Computed properties of CdTaSbO6 (F-43m)

CdTaSbO6 was modelled from CaTaNbO6 (F-43m; itself made from CaTa2O6 by substitution) by replacing Nb by Sb, then replacing Ca by Cd.

How was it computed?
The geometry is from PBEsol (Quantum ESPRESSO, 50 Ry cutoff) under symmetry constraints. Single-point runs followed with the hybrid HSE03 (VASP) and r2SCAN (VASP). Values from the machine-learned potential SevenNet-0+D3(BJ) follow a separate relaxation.

Computing times, on virtual CPUs of a shared server
Method | k-points | One run
PBEsol (Quantum ESPRESSO) | 6×6×6 | 3.4 min on 1 CPU
r2SCAN (VASP) | 6×6×6 | not given
HSE03 (VASP) | 3×3×3 | not given
SevenNet-0+D3(BJ) | n/a | under 1 s on 1 CPU
One run is the wall time to compute the 9-atom cell from scratch, at fixed geometry with those k-points, plus any analysis of its bands, orbitals and charges, which differs between methods.

A machine-learned potential finds that this structure, once disturbed, distorts and gains at least 113 meV per atom.

Where are the atoms?
data_CdTaSbO6
_symmetry_space_group_name_H-M 'F-43m'
_symmetry_Int_Tables_number 216
_cell_length_a 7.821
_cell_length_b 7.821
_cell_length_c 7.821
_cell_angle_alpha 90
_cell_angle_beta 90
_cell_angle_gamma 90
loop_
_atom_site_label
_atom_site_fract_x
_atom_site_fract_y
_atom_site_fract_z
O1 0.0001 0.25 0.75
Cd1 0 0 0.5
Sb1 0.25 0.25 0.75
Ta1 0.25 0.25 0.25

What does the calculation predict?
Property | PBEsol | HSE03 | SevenNet-0+D3(BJ) | r2SCAN
Band gap (eV) | 0.13 | 1.60 | n/a | 0.82
Formation energy (eV/atom) | −1.774 | n/a | −1.826 | n/a
Volume per atom (Å³) | 13.29 | n/a | 13.48 | n/a

The PBEsol gap is so narrow that the bands may be crossed or inverted.

What is known of its stability?
At 0 K, SevenNet-0+D3(BJ) finds it unstable, with imaginary vibration at the zone centre (down to 238i cm⁻¹).